Relaxed structures: Hf2ZrS5Te

Biaxial strain was applied to Hf2ZrS5Te in the (0001) plane. Positive strain is tensile. Indices refer to the conventional cell of the ordered crystal (P3m1). The atoms and the rest of the lattice relaxed, so that the only stress is the imposed one.

Hf2ZrS5Te (P3m1), +0.8% biaxial strain in the (0001) plane, relaxed in PBE+D3(BJ) (VASP):
{"group": "P3m1", "cell": {"a": 3.669, "c": 17.684}, "sites": [["Hf", "1a", 0, 0, 0.3508], ["Hf", "1a", 0, 0, 0.6692], ["S", "1b", "1/3", "2/3", 0.5885], ["S", "1b", "1/3", "2/3", 0.9096], ["S", "1c", "2/3", "1/3", 0.0738], ["S", "1c", "2/3", "1/3", 0.427], ["S", "1c", "2/3", "1/3", 0.7494], ["Te", "1b", "1/3", "2/3", 0.2403], ["Zr", "1a", 0, 0, 0.9912]]}

Hf2ZrS5Te (P3m1), +1.6% biaxial strain in the (0001) plane, relaxed in PBE+D3(BJ) (VASP):
{"group": "P3m1", "cell": {"a": 3.698, "c": 17.615}, "sites": [["Hf", "1a", 0, 0, 0.3509], ["Hf", "1a", 0, 0, 0.6692], ["S", "1b", "1/3", "2/3", 0.589], ["S", "1b", "1/3", "2/3", 0.9102], ["S", "1c", "2/3", "1/3", 0.0734], ["S", "1c", "2/3", "1/3", 0.4263], ["S", "1c", "2/3", "1/3", 0.7489], ["Te", "1b", "1/3", "2/3", 0.2409], ["Zr", "1a", 0, 0, 0.9913]]}

Hf2ZrS5Te (P3m1), +2.4% biaxial strain in the (0001) plane, relaxed in PBE+D3(BJ) (VASP):
{"group": "P3m1", "cell": {"a": 3.727, "c": 17.546}, "sites": [["Hf", "1a", 0, 0, 0.3509], ["Hf", "1a", 0, 0, 0.6692], ["S", "1b", "1/3", "2/3", 0.5895], ["S", "1b", "1/3", "2/3", 0.9107], ["S", "1c", "2/3", "1/3", 0.0729], ["S", "1c", "2/3", "1/3", 0.4258], ["S", "1c", "2/3", "1/3", 0.7484], ["Te", "1b", "1/3", "2/3", 0.2414], ["Zr", "1a", 0, 0, 0.9913]]}

Hf2ZrS5Te (P3m1), +2.4% biaxial strain in the (0001) plane, other dimensions held, relaxed in PBE+D3(BJ) (VASP):
{"group": "P3m1", "cell": {"a": 3.727, "c": 17.731}, "sites": [["Hf", "1a", 0, 0, 0.3507], ["Hf", "1a", 0, 0, 0.6691], ["S", "1b", "1/3", "2/3", 0.5901], ["S", "1b", "1/3", "2/3", 0.9115], ["S", "1c", "2/3", "1/3", 0.0723], ["S", "1c", "2/3", "1/3", 0.4249], ["S", "1c", "2/3", "1/3", 0.7477], ["Te", "1b", "1/3", "2/3", 0.2422], ["Zr", "1a", 0, 0, 0.9915]]}
